Relaxed structures: CdS

Superlattices of CdS and CdSe were built with (0001) interfaces. Each has n planes of S and then n of Se, and n was varied. Each stands free: its atoms and lattice relaxed, so the two kinds of layer share one in-plane lattice. The two pure crystals are given unstrained, in the same structure.

CdS (P63mc), relaxed in r2SCAN:
{"group": "P6_3mc", "cell": {"a": 4.164, "c": 6.766}, "sites": [["Cd", "2b", "1/3", "2/3", 0.999], ["S", "2b", "1/3", "2/3", 0.376]]}

Cd2SeS (P3m1), 1 + 1 superlattice, relaxed in r2SCAN:
{"group": "P3m1", "cell": {"a": 4.249, "c": 6.93}, "sites": [["Cd", "1b", "1/3", "2/3", 0.989], ["Cd", "1c", "2/3", "1/3", 0.5102], ["S", "1c", "2/3", "1/3", 0.8778], ["Se", "1b", "1/3", "2/3", 0.373]]}

Cd2SeS (P3m1), 2 + 2 superlattice, relaxed in r2SCAN:
{"group": "P3m1", "cell": {"a": 4.251, "c": 13.852}, "sites": [["Cd", "1b", "1/3", "2/3", 0.5101], ["Cd", "1b", "1/3", "2/3", 0.9893], ["Cd", "1c", "2/3", "1/3", 0.2499], ["Cd", "1c", "2/3", "1/3", 0.7496], ["S", "1b", "1/3", "2/3", 0.6941], ["S", "1c", "2/3", "1/3", 0.9339], ["Se", "1b", "1/3", "2/3", 0.1815], ["Se", "1c", "2/3", "1/3", 0.4416]]}

Cd2SeS (P3m1), 3 + 3 superlattice, relaxed in r2SCAN:
{"group": "P3m1", "cell": {"a": 4.251, "c": 20.774}, "sites": [["Cd", "1b", "1/3", "2/3", 0.3367], ["Cd", "1b", "1/3", "2/3", 0.6698], ["Cd", "1b", "1/3", "2/3", 0.9894], ["Cd", "1c", "2/3", "1/3", 0.1632], ["Cd", "1c", "2/3", "1/3", 0.5102], ["Cd", "1c", "2/3", "1/3", 0.8296], ["S", "1b", "1/3", "2/3", 0.7927], ["S", "1c", "2/3", "1/3", 0.6328], ["S", "1c", "2/3", "1/3", 0.9525], ["Se", "1b", "1/3", "2/3", 0.1176], ["Se", "1b", "1/3", "2/3", 0.4645], ["Se", "1c", "2/3", "1/3", 0.291]]}

Cd2SeS (P3m1), 4 + 4 superlattice, relaxed in r2SCAN:
{"group": "P3m1", "cell": {"a": 4.251, "c": 27.697}, "sites": [["Cd", "1b", "1/3", "2/3", 0.2499], ["Cd", "1b", "1/3", "2/3", 0.5102], ["Cd", "1b", "1/3", "2/3", 0.7498], ["Cd", "1b", "1/3", "2/3", 0.9895], ["Cd", "1c", "2/3", "1/3", 0.1198], ["Cd", "1c", "2/3", "1/3", 0.3801], ["Cd", "1c", "2/3", "1/3", 0.6299], ["Cd", "1c", "2/3", "1/3", 0.8696], ["S", "1b", "1/3", "2/3", 0.6022], ["S", "1b", "1/3", "2/3", 0.842], ["S", "1c", "2/3", "1/3", 0.7221], ["S", "1c", "2/3", "1/3", 0.9618], ["Se", "1b", "1/3", "2/3", 0.0856], ["Se", "1b", "1/3", "2/3", 0.3458], ["Se", "1c", "2/3", "1/3", 0.2157], ["Se", "1c", "2/3", "1/3", 0.4759]]}

Cd2SeS (P3m1), 4 + 4 superlattice, relaxed in PBEsol:
{"group": "P3m1", "cell": {"a": 4.211, "c": 27.476}, "sites": [["Cd", "1b", "1/3", "2/3", 0.25], ["Cd", "1b", "1/3", "2/3", 0.5105], ["Cd", "1b", "1/3", "2/3", 0.7498], ["Cd", "1b", "1/3", "2/3", 0.9893], ["Cd", "1c", "2/3", "1/3", 0.1198], ["Cd", "1c", "2/3", "1/3", 0.3802], ["Cd", "1c", "2/3", "1/3", 0.63], ["Cd", "1c", "2/3", "1/3", 0.8696], ["S", "1b", "1/3", "2/3", 0.6023], ["S", "1b", "1/3", "2/3", 0.8419], ["S", "1c", "2/3", "1/3", 0.7221], ["S", "1c", "2/3", "1/3", 0.9617], ["Se", "1b", "1/3", "2/3", 0.0854], ["Se", "1b", "1/3", "2/3", 0.3458], ["Se", "1c", "2/3", "1/3", 0.2156], ["Se", "1c", "2/3", "1/3", 0.476]]}
